Relaxed structures: Zr2Ti3N5

In Zr2Ti3N5, one Ti atom in 9 (site 1 of 2) was replaced by Sn or Pb. All runs used one cell of 30 atoms, in which the atoms and the lattice relaxed.

Zr2Ti3N5 (C2/m), relaxed in PBE (VASP):
{"group": "C2/m", "cell": {"a": 10.334, "b": 3.118, "c": 7.624, "beta": 119.39}, "sites": [["N", "2d", 0, 0.5, 0.5], ["N", "4i", 0.1039, 0, 0.9079], ["N", "4i", 0.2024, 0.5, 0.2885], ["Ti", "2b", 0, 0.5, 0], ["Ti", "4i", 0.2079, 0.5, 0.8135], ["Zr", "4i", 0.0961, 0, 0.3914]]}

Sn substituting for Ti (site 1 of 2) in Zr2Ti3N5 (C2/m), 1 in 9, relaxed in PBE (VASP):
30
Lattice="5.2093 -4.7124 -0.0049 5.2093 4.7124 -0.0049 -3.7949 0 6.6958" pbc="T T T"
Ti 5.277 -3.14 0.039
Ti 5.113 0 0.027
Ti 5.277 3.14 0.039
N 3.759 -1.585 0.604
N 9.015 0 0.635
N 3.759 1.585 0.604
Ti 2.338 0 1.223
Ti 7.514 -1.627 1.311
Ti 7.514 1.627 1.311
N 1.002 -1.55 1.937
N 6.225 0 1.916
N 1.002 1.55 1.937
Zr 4.729 -1.583 2.576
Zr 4.729 1.583 2.576
Zr -0.476 0 2.655
N 3.32 -3.133 3.345
N 3.31 0 3.328
N 3.32 3.133 3.345
Zr 1.88 -1.581 4.019
Zr 7.148 0 4.018
Zr 1.88 1.581 4.019
N 5.634 -1.586 4.75
N 0.438 0 4.758
N 5.634 1.586 4.75
Ti -0.927 -1.471 5.448
Sn 4.265 0 5.422
Ti -0.927 1.471 5.448
N 2.836 -1.58 6.069
N -2.38 0 6.067
N 2.836 1.58 6.069

Pb substituting for Ti (site 1 of 2) in Zr2Ti3N5 (C2/m), 1 in 9, relaxed in PBE (VASP):
30
Lattice="5.2369 -4.7518 -0.0161 5.2369 4.7518 -0.0161 -3.8294 0 6.7736" pbc="T T T"
Ti 5.3 -3.247 0.008
Ti 5.152 0 0.007
Ti 5.3 3.247 0.008
N 3.778 -1.591 0.602
N 3.778 1.591 0.602
N 9.057 0 0.74
Ti 2.284 0 1.247
Ti 7.533 -1.614 1.303
Ti 7.533 1.614 1.303
N 6.247 0 1.926
N 1.003 -1.567 1.971
N 1.003 1.567 1.971
Zr 4.752 -1.59 2.565
Zr 4.752 1.59 2.565
Zr -0.47 0 2.73
N 3.271 0 3.081
N 3.337 -3.153 3.377
N 3.337 3.153 3.377
Zr 1.929 -1.567 4.09
Zr 7.17 0 4.055
Zr 1.929 1.567 4.09
N 5.769 -1.696 4.735
N 5.769 1.696 4.735
N 0.453 0 4.82
Pb 4.231 0 5.427
Ti -0.921 -1.465 5.517
Ti -0.921 1.465 5.517
N -2.389 0 6.121
N 2.724 -1.759 6.233
N 2.724 1.759 6.233
